Relaxed structures: Ba3WO5Cl2

One point defect at a time was put into Ba3WO5Cl2: W vacancy; Cu interstitial. The perfect cell has 44 atoms. Its lattice was held, and the atoms relaxed.

Ba3WO5Cl2 (P21/m), relaxed in HSE06:
{"group": "P2_1/m", "cell": {"a": 5.824, "b": 11.522, "c": 7.532, "beta": 112.74}, "sites": [["Ba", "2e", 0.093, 0.75, 0.1863], ["Ba", "4f", 0.3461, 0.5431, 0.6921], ["Cl", "2a", 0, 0, 0], ["Cl", "2e", 0.4958, 0.25, 0.9913], ["O", "2e", 0.1207, 0.25, 0.2408], ["O", "4f", 0.0584, 0.1373, 0.5601], ["O", "4f", 0.4979, 0.6373, 0.4397], ["W", "2e", 0.2453, 0.25, 0.4902]]}

Ba3WO5Cl2 (started in P21/m), relaxed in PBEsol (doubtful: it relaxed to a cell whose proportions differ from the given one's by over 8%):
{"group": "Cmcm", "cell": {"a": 5.762, "b": 13.647, "c": 11.406}, "sites": [["Ba", "4c", 0, 0.0926, 0.75], ["Ba", "8f", 0, 0.3481, 0.5429], ["Cl", "4a", 0, 0, 0], ["Cl", "4c", 0, 0.4926, 0.25], ["O", "4c", 0, 0.1165, 0.25], ["O", "16h", 0.2251, 0.2802, 0.1356], ["W", "4c", 0, 0.2446, 0.25]]}

Ba3WO5Cl2 (P21/m), relaxed in r2SCAN:
{"group": "P2_1/m", "cell": {"a": 5.817, "b": 11.527, "c": 7.495, "beta": 112.83}, "sites": [["Ba", "2e", 0.0934, 0.25, 0.1867], ["Ba", "4f", 0.3479, 0.0428, 0.6958], ["Cl", "2a", 0, 0, 0], ["Cl", "2e", 0.4934, 0.75, 0.9869], ["O", "2e", 0.1173, 0.75, 0.2348], ["O", "4f", 0.0563, 0.637, 0.5583], ["O", "4f", 0.498, 0.137, 0.4417], ["W", "2e", 0.2436, 0.75, 0.4873]]}

A neutral W vacancy in Ba3WO5Cl2 (P21/m), 44-atom cell, spin-polarized, relaxed in HSE06:
43
Lattice="-2.9121 6.9468 0 8.7364 6.9468 0 -5.8243 0 -11.5222" pbc="T T T"
Cl -2.936 6.725 -11.375
Ba -5.99 4.949 -11.105
Ba 0.017 4.868 -11.027
O -1.341 3.064 -10.137
O 1.39 9.936 -9.957
O -1.168 10.099 -9.955
O -4.312 3.231 -9.743
O -3.739 3.709 -8.652
Cl -5.767 7.003 -8.652
Cl -0.045 7.005 -8.652
Ba 2.864 8.084 -8.652
Ba -2.954 8.475 -8.652
W 0.123 10.498 -8.652
O 0.254 12.237 -8.652
O -4.312 3.231 -7.561
O 1.39 9.936 -7.347
O -1.168 10.099 -7.349
O -1.341 3.064 -7.167
Ba 0.017 4.868 -6.277
Ba 2.746 11.896 -6.199
Cl -2.936 6.725 -5.929
Cl 3.071 7.024 -5.74
Ba -2.795 2.262 -5.38
Ba -0.008 9.118 -5.252
O -1.277 3.982 -4.169
O 4.152 10.837 -4.249
O 1.573 10.852 -4.181
O 1.307 3.927 -4.143
O -0.047 1.698 -2.965
Cl 5.816 6.947 -2.98
W -0.007 3.432 -2.884
Ba -2.927 5.689 -2.947
W 2.905 10.379 -2.898
Ba 2.897 5.689 -2.835
Cl -0.008 6.947 -2.802
O 2.865 8.645 -2.817
O -1.339 3.906 -1.601
O 1.635 10.929 -1.613
O 4.219 10.874 -1.639
O 1.24 3.89 -1.533
Ba 5.817 9.118 -0.53
Ba 0.117 9.208 -0.402
Cl -2.754 7.024 -0.042

A neutral W vacancy in Ba3WO5Cl2 (P21/m), 44-atom cell, spin-polarized, relaxed in r2SCAN:
43
Lattice="-2.9084 6.9077 0 8.7252 6.9077 0 -5.8168 0 -11.5269" pbc="T T T"
Cl -2.929 6.711 -11.38
Ba -5.983 4.938 -11.108
Ba 0.033 4.879 -11.047
O -1.342 3.084 -10.143
O 1.399 9.887 -9.966
O -1.168 10.06 -9.964
O -4.297 3.231 -9.765
O -3.672 3.676 -8.656
Cl -5.753 7.015 -8.656
Cl -0.044 7.006 -8.656
Ba 2.879 8.062 -8.656
Ba -2.942 8.442 -8.656
W 0.13 10.454 -8.656
O 0.28 12.202 -8.656
O -4.297 3.231 -7.546
O 1.399 9.887 -7.345
O -1.168 10.06 -7.347
O -1.342 3.084 -7.168
Ba 0.033 4.879 -6.264
Ba 2.742 11.846 -6.203
Cl -2.929 6.711 -5.931
Cl 3.007 6.986 -5.738
Ba -2.792 2.224 -5.396
Ba -0.009 9.025 -5.257
O 4.149 10.756 -4.259
O -1.279 3.95 -4.175
O 1.561 10.774 -4.187
O 1.311 3.884 -4.144
O -0.059 1.645 -2.969
Ba -2.93 5.651 -2.95
Cl 5.797 6.875 -3.005
W -0.012 3.389 -2.883
W 2.897 10.297 -2.902
Ba 2.886 5.651 -2.834
Cl -0.019 6.875 -2.779
O 2.849 8.552 -2.815
O -1.348 3.866 -1.597
O 4.22 10.791 -1.64
O 1.63 10.858 -1.609
O 1.24 3.848 -1.526
Ba 5.808 9.025 -0.527
Ba 0.116 9.132 -0.389
Cl -2.81 6.986 -0.046

A neutral Cu interstitial in Ba3WO5Cl2 (P21/m), 44-atom cell, spin-polarized, relaxed in HSE06:
45
Lattice="-2.9121 6.9468 0 8.7364 6.9468 0 -5.8243 0 -11.5222" pbc="T T T"
Cl 2.345 6.838 -11.447
Ba -5.853 4.782 -10.974
Ba -0.115 4.853 -11.016
O -4.293 2.953 -10.007
O -1.72 3.075 -9.972
O -1.381 10.049 -9.939
O 1.196 9.989 -9.943
O -3.099 5.283 -8.784
W -3.048 3.547 -8.703
Cl -5.91 7.091 -8.698
Ba 2.774 8.229 -8.689
Ba -2.996 8.312 -8.698
W -0.079 10.511 -8.65
O -0.02 12.242 -8.642
Cl -0.128 6.959 -8.439
O -1.821 3.073 -7.362
O -4.42 3.155 -7.443
O 1.227 10.03 -7.361
O -1.364 10.019 -7.339
Ba 2.751 11.889 -6.347
Ba -0.068 4.704 -6.124
Cl -2.826 6.791 -5.787
Cl 2.954 6.937 -5.825
Ba -3.413 2.18 -5.32
Ba 0.052 9.151 -5.272
Cu -0.479 1.642 -4.813
O -1.248 3.237 -4.204
O 1.588 10.963 -4.234
O 4.155 11.072 -4.216
O 1.333 3.86 -4.115
Cl -0.016 6.786 -3.21
O 2.955 8.744 -3.086
Cl 5.863 6.981 -3.017
Ba 2.874 5.695 -2.893
W 2.881 10.476 -2.94
W 0.139 3.269 -2.691
Ba -2.906 5.625 -2.742
O 0.449 1.581 -2.338
O -1.305 3.952 -1.57
O 1.582 10.863 -1.638
O 4.155 10.903 -1.616
O 1.381 4.091 -1.441
Ba -0.076 9.125 -0.593
Ba 5.77 9.129 -0.546
Cl 3.073 7.13 -0.073

A neutral Cu interstitial in Ba3WO5Cl2 (P21/m), 44-atom cell, spin-polarized, relaxed in PBEsol (doubtful: it relaxed to a cell whose proportions differ from the given one's by over 8%):
45
Lattice="-2.8812 6.8235 0 8.6435 6.8235 0 -5.7623 0 -11.4063" pbc="T T T"
Cl 2.359 6.653 -11.314
Ba -5.79 4.735 -10.858
Ba -0.119 4.78 -10.925
O -4.267 2.91 -9.939
O -1.688 3.025 -9.886
O 1.207 9.813 -9.875
O -1.382 9.872 -9.856
O -3.094 5.257 -8.702
W -3.024 3.505 -8.618
Cl -5.853 7.025 -8.58
Ba 2.747 8.07 -8.614
Ba -2.972 8.167 -8.595
W -0.069 10.325 -8.563
O 0.015 12.07 -8.535
Cl -0.132 6.865 -8.394
O -4.401 3.097 -7.359
O -1.784 3.052 -7.263
O 1.239 9.822 -7.276
O -1.362 9.842 -7.241
Ba 2.712 11.695 -6.292
Ba -0.054 4.659 -6.067
Cl 2.836 6.799 -5.771
Cl -2.753 6.69 -5.729
Ba -3.38 2.102 -5.283
Ba 0.055 8.939 -5.224
Cu -0.45 1.642 -4.773
O 1.546 10.77 -4.223
O 4.13 10.884 -4.212
O -1.255 3.183 -4.149
O 1.336 3.802 -4.069
Cl -0.02 6.634 -3.143
O 2.936 8.534 -3.084
Cl 5.804 6.819 -2.972
Ba 2.86 5.624 -2.869
W 2.854 10.28 -2.926
W 0.15 3.196 -2.662
Ba -2.875 5.543 -2.727
O 0.455 1.518 -2.189
O -1.295 3.847 -1.555
O 1.545 10.667 -1.614
O 4.134 10.697 -1.59
O 1.384 4.022 -1.435
Ba -0.067 8.922 -0.588
Ba 5.701 8.931 -0.534
Cl 2.965 7.021 -0.076

A neutral Cu interstitial in Ba3WO5Cl2 (P21/m), 44-atom cell, spin-polarized, relaxed in r2SCAN:
45
Lattice="-2.9084 6.9077 0 8.7252 6.9077 0 -5.8168 0 -11.5269" pbc="T T T"
Cl 2.492 6.703 -11.426
Ba -0.108 4.837 -11.052
Ba -5.854 4.803 -10.983
O -4.296 2.966 -10.014
O -1.716 3.095 -9.974
O 1.212 9.937 -9.955
O -1.375 10.016 -9.946
O -3.127 5.315 -8.783
W -3.052 3.568 -8.705
Cl -5.901 7.108 -8.657
Ba 2.781 8.174 -8.7
Ba -2.998 8.28 -8.691
W -0.062 10.455 -8.648
O 0.032 12.196 -8.605
Cl -0.129 6.932 -8.522
O -1.815 3.108 -7.355
O -4.424 3.15 -7.441
O 1.24 9.942 -7.36
O -1.358 9.967 -7.335
Ba 2.735 11.834 -6.363
Ba -0.044 4.719 -6.135
Cl -2.777 6.796 -5.786
Cl 2.841 6.874 -5.827
Ba -3.417 2.13 -5.336
Ba 0.058 9.056 -5.269
Cu -0.47 1.683 -4.846
O 1.574 10.894 -4.251
O -1.268 3.227 -4.201
O 4.149 11.004 -4.243
O 1.331 3.824 -4.111
Cl -0.015 6.744 -3.141
O 2.957 8.651 -3.131
Cl 5.852 6.907 -2.979
W 2.877 10.392 -2.96
Ba 2.873 5.668 -2.891
Ba -2.892 5.585 -2.772
W 0.134 3.226 -2.688
O 0.41 1.536 -2.275
O -1.313 3.902 -1.57
O 1.575 10.772 -1.648
O 4.159 10.808 -1.631
O 1.381 4.051 -1.449
Ba -0.085 9.034 -0.584
Ba 5.774 9.053 -0.54
Cl 2.968 7.118 -0.08
